Relaxed structures: ScS

In ScS, every Sc atom was replaced by La or Lu. Each began in the structure of ScS, and the atoms and the lattice relaxed within its symmetry.

LuS (Fm-3m), held on the lattice of ScS, relaxed in PBEsol (our DFT code):
{"group": "Fm-3m", "cell": {"a": 5.146}, "sites": [["Lu", "4b", 0, 0, 0.5], ["S", "4a", 0, 0, 0]]}

LuS (Fm-3m), held on the lattice of ScS, relaxed in PBE (GPAW):
{"group": "Fm-3m", "cell": {"a": 5.213}, "sites": [["Lu", "4b", 0, 0, 0.5], ["S", "4a", 0, 0, 0]]}

LuS (Fm-3m), held on the lattice of ScS, relaxed in r2SCAN (our DFT code):
{"group": "Fm-3m", "cell": {"a": 5.209}, "sites": [["Lu", "4b", 0, 0, 0.5], ["S", "4a", 0, 0, 0]]}
